Cubic Mn3CuZn4 from first principles

The starting structure is that of MnZn (Pm-3m), with 1/4 of the Mn replaced by Cu in one ordered arrangement.

Structure relaxed by PBE in the program Quantum ESPRESSO. Relaxed separately: the machine-learned potential SevenNet-0.

Computing times, on virtual CPUs of a shared server
Method | k-points | One run
PBE (Quantum ESPRESSO) | 5×5×5 | 3.6 min on 8 CPUs
SevenNet-0 | n/a | under 1 s on 1 CPU
One run is the wall time to compute the 16-atom cell from scratch, at fixed geometry with those k-points, plus any analysis of its bands, orbitals and charges, which differs between methods.

The formation energy's elemental references include antiferromagnetic fcc Mn. The density of states is a broadened average over interpolated bands, and can be 20% or more from the value at the Fermi level itself. Bulk Mn3CuZn4 was computed with one antiparallel order, which can lower its symmetry. At its relaxed geometry under PBE, the parallel order ends about 30 meV per magnetic atom higher, and no other order was tried. The k-mesh alone can make changes of about 3% in the density of states, so its trend here is hardly resolved.

Formation energy (eV/atom): PBE gives 0.024, SevenNet-0 gives 0.068
Volume per atom (Å³): PBE gives 13.56, SevenNet-0 gives 13.68
Bulk modulus (GPa): SevenNet-0 gives 74
Density of states within 0.4 eV of E_F (states/eV per atom): PBE gives 0.52

It has no band gap in PBE, and the states at the Fermi level are mainly Mn d.

At 0 K, SevenNet-0 finds no imaginary vibration at the zone centre. In PBE it is unstable against its elements.

{"space_group": "Im-3m (No. 229)", "abc_angstrom": [6.008, 6.008, 6.008], "angles": [90, 90, 90], "sites": [["Mn", "6b", 0, 0, 0.5], ["Cu", "2a", 0, 0, 0], ["Zn", "8c", 0.25, 0.25, 0.25]]}